Cd4SSe2Te (P4/mmm)

This crystal was derived from Pb4SSe2Te (P4/mmm; itself made from Pb4SSe3 by substitution) by replacing Pb by Cd.

Method
VASP relaxed the cell in PBEsol, with PBE PAW potentials (S, Se, Cd, Te), a 450 eV cutoff, Gaussian smearing of 0.1 eV. A copy was also relaxed with the machine-learned potential MACE-MPA-0 and r2SCAN (VASP).

Computing times, on virtual CPUs of a shared Intel Xeon server
Method | k-points | One run
PBEsol (VASP) | 9×9×3 | 1.8 min on 1 CPU
r2SCAN (VASP) | 9×9×3 | 4 min on 1 CPU
HSE06 (VASP) | 5×5×2 | 7.3 min on 16 CPUs
MACE-MPA-0 | n/a | under 1 s on 1 CPU
One run is the wall time to compute the 8-atom cell from scratch, at fixed geometry with those k-points, plus any analysis of its bands, orbitals and charges, which differs between methods.

A machine-learned potential finds that this structure, once disturbed, distorts and gains at least 58 meV per atom. The formation energy's elemental references include the S8 molecule. The density of states is a broadened average over interpolated bands, and can be 20% or more from the value at the Fermi level itself.

Properties
Property | PBEsol | MACE-MPA-0 | r2SCAN
Formation energy (eV/atom) | −0.401 | −0.429 | −0.567
Volume per atom (Å³) | 23.02 | 24.53 | 23.79
Bulk modulus (GPa) | 68 | 47 | 65
Density of states at E_F (states/eV per atom) | 0.21 | n/a | 0.10
Shear modulus (GPa) | 30 | 23 | 31
Debye temperature from elasticity (K) | 244 | 213 | 249
Highest phonon at Γ (cm⁻¹) | n/a | 232 | 262

It has no band gap in PBEsol.

Stability
At 0 K, r2SCAN finds a vibration that is very soft or unstable.

Structure
data_Cd4SSe2Te
_symmetry_space_group_name_H-M 'P4/mmm'
_symmetry_Int_Tables_number 123
_cell_length_a 4.028
_cell_length_b 4.028
_cell_length_c 11.35
_cell_angle_alpha 90
_cell_angle_beta 90
_cell_angle_gamma 90
loop_
_atom_site_label
_atom_site_fract_x
_atom_site_fract_y
_atom_site_fract_z
S1 0 0 0.5
Se1 0.5 0.5 0.2583
Te1 0 0 0
Cd1 0 0 0.268
Cd2 0.5 0.5 0
Cd3 0.5 0.5 0.5